Relaxed structures: LaLuTa2O8

One point defect at a time was put into LaLuTa2O8: La-on-Ta antisite (site 1 of 2); Ta vacancy (site 2 of 2); Ta interstitial. The perfect cell has 24 atoms. Its lattice was held, and the atoms relaxed.

LaLuTa2O8 (C2), relaxed in PBEsol (VASP):
{"group": "C2", "cell": {"a": 7.025, "b": 11.065, "c": 5.076, "beta": 129.77}, "sites": [["La", "2b", 0, 0.6333, 0.5], ["Lu", "2a", 0, 0.3664, 0], ["O", "4c", 0.1392, 0.2112, 0.3907], ["O", "4c", 0.1678, 0.7945, 0.929], ["O", "4c", 0.235, 0.9664, 0.4672], ["O", "4c", 0.2399, 0.0282, 0.9566], ["Ta", "2a", 0, 0.9021, 0], ["Ta", "2b", 0, 0.0976, 0.5]]}

A neutral La-on-Ta antisite (site 1 of 2) in LaLuTa2O8 (C2), 24-atom cell, spin-polarized, relaxed in PBEsol (VASP):
24
Lattice="-0.2068 -5.5327 -3.9049 -0.2068 5.5327 -3.9049 7.0237 0 0.1059" pbc="T T T"
O 3.184 -0.172 -5.908
O 6.699 -0.401 -5.849
Ta 4.797 1.088 -5.835
La 1.323 1.446 -5.773
O 0.214 -3.129 -5.471
O 3.503 2.46 -5.525
O 5.136 0.359 -4.08
O 1.22 3.246 -4.145
O 1.443 -5.231 -3.992
O 5.088 -2.611 -3.94
Lu -0.207 -1.376 -3.905
La 3.305 -1.29 -3.852
Lu 3.305 4.086 -3.852
Ta -0.207 4.471 -3.905
O 1.522 -2.611 -3.764
O 5.167 -5.231 -3.712
O 1.474 0.359 -3.624
O 5.391 3.246 -3.559
O 6.397 -3.129 -2.232
O 3.107 2.46 -2.179
O -0.089 -0.401 -1.855
Ta 1.814 1.088 -1.869
La 5.287 1.446 -1.931
O 3.426 -0.172 -1.796

A neutral Ta interstitial in LaLuTa2O8 (C2), 24-atom cell, spin-polarized, relaxed in PBEsol (VASP):
25
Lattice="-0.2068 -5.5327 -3.9049 -0.2068 5.5327 -3.9049 7.0237 0 0.1059" pbc="T T T"
La 1.688 1.473 -6.039
O 6.476 2.292 -5.938
O 6.697 -0.442 -5.795
O 3.342 -0.395 -5.682
Ta 5.018 0.993 -5.688
O 3.75 2.332 -5.323
O 1.318 3.278 -4.252
O 1.518 -5.229 -4.046
O 4.702 -2.245 -3.944
O 1.427 0.329 -3.892
Ta -0.196 1.895 -3.874
Ta -0.207 4.513 -3.896
Lu 6.81 -1.503 -3.79
Ta 3.29 -1.026 -3.837
O 5.193 0.341 -3.797
Lu 3.307 3.999 -3.843
O 1.895 -2.256 -3.727
O 5.085 -5.221 -3.631
O 5.291 3.278 -3.433
O 2.858 2.341 -2.362
O 3.283 -0.391 -1.995
Ta 1.599 0.994 -1.997
O -0.094 -0.441 -1.891
O 0.135 2.298 -1.724
La 4.916 1.491 -1.637
